CuAu3In8 (P422)

CuAu3In8 was modelled from AgIn2 (I4/mcm) by replacing Ag by Au, then replacing 25% of the Au by Cu in an ordered pattern.

The geometry is from r2SCAN (500 eV cutoff) under symmetry constraints. Values from PBEsol and the machine-learned potential PET-MAD-S 1.6 follow a separate relaxation.

Computing times, on virtual CPUs of a shared Intel Xeon server
Method | k-points | One run
r2SCAN | 6×5×5 | 2.3 min on 2 CPUs
PBEsol | 6×5×5 | 5.7 min on 2 CPUs
r2SCAN+SOC | 6×5×5 | 3.7 min on 4 CPUs
HSE06 | 6×5×5 | 2.7 min on 8 CPUs
PET-MAD-S 1.6 | n/a | under 1 s on 1 CPU
One run is the wall time to compute the 12-atom cell from scratch, at fixed geometry with those k-points, plus any analysis of its bands, orbitals and charges, which differs between methods.

r2SCAN: This metal's shear constants change too much with the k-mesh or smearing to give. The density of states is a broadened average over interpolated bands, and can be 20% or more from the value at the Fermi level itself.

Tetragonal, P422 (No. 89), with a = 6.813 Å, c = 5.562 Å
Cu 1b (0, 0, 1/2)
Au 1c (1/2, 1/2, 0), 1a (0, 0, 0), 1d (1/2, 1/2, 1/2)
In 8p (0.340, 0.150, 0.256)

Property | r2SCAN | PBEsol | PET-MAD-S 1.6
Formation energy (eV/atom) | −0.153 | −0.144 | −0.123
Volume per atom (Å³) | 21.52 | 21.03 | 21.59
Bulk modulus (GPa) | 75 | 79 | n/a
Density of states within 0.4 eV of E_F (states/eV per atom) | 0.33 | 0.35 | n/a

It has no band gap in r2SCAN. It has none in HSE06 either.

At 0 K, PBEsol finds no imaginary vibration at the zone centre, though PET-MAD-S 1.6 finds a vibration that is very soft or unstable. Its r2SCAN energy of mixing from AuIn2 and CuIn2 in the I4/mcm structure is −3 meV/atom.